Crystal record: CoPt7Si8 (Pm)

CoPt7Si8 was built from IrPt7Si8 (Pm; itself made from PtSi by substitution) by replacing Ir by Co.

VASP relaxed the cell in PBE, with PBE PAW potentials (Si, Co, Pt), a 450 eV cutoff, Gaussian smearing of 0.1 eV. A copy was also relaxed with the machine-learned potential PET-OMat-S.

Computing times, on virtual CPUs of a shared server
Method | k-points | One run
PBE (VASP) | 6×5×6 | 2.5 min on 4 CPUs
LAK (VASP) | 6×5×6 | 5.5 min on 8 CPUs
PET-OMat-S | n/a | under 1 s on 1 CPU
One run is the wall time to compute the 16-atom cell from scratch, at fixed geometry with those k-points, plus any analysis of its bands, orbitals and charges, which differs between methods.

The density of states is a broadened average over interpolated bands, and can be 20% or more from the value at the Fermi level itself. The properties listed below are for a state with no moment on Co.

Method | Formation energy (eV/atom) | Volume per atom (Å³) | Bulk modulus (GPa) | Density of states within 0.4 eV of E_F (states/eV per atom)
PBE | −0.661 | 14.88 | n/a | 0.26
PET-OMat-S | −0.652 | 14.85 | 177 | n/a

It has no band gap in PBE, and the states at the Fermi level are mainly Pt d and Co d.

At 0 K, PET-OMat-S finds no imaginary vibration in a supercell of 64 atoms.

The crystal is monoclinic, Pm (No. 6), with a = 5.554 Å, b = 7.179 Å, c = 5.971 Å, β = 90.3°. Its sites are Si 2c (0.688, 0.244, 0.088), 1a (0.305, 0, 0.928), 2c (0.170, 0.237, 0.410), 1a (0.836, 0, 0.563), 1b (0.326, 1/2, 0.915), 1b (0.821, 1/2, 0.587); Co 1a (0.998, 0, 0.197); Pt 2c (0.495, 0.247, 0.693), 1a (0.498, 0, 0.304), 2c (0.997, 0.246, 0.812), 1b (0.506, 1/2, 0.303), 1b (0.008, 1/2, 0.197).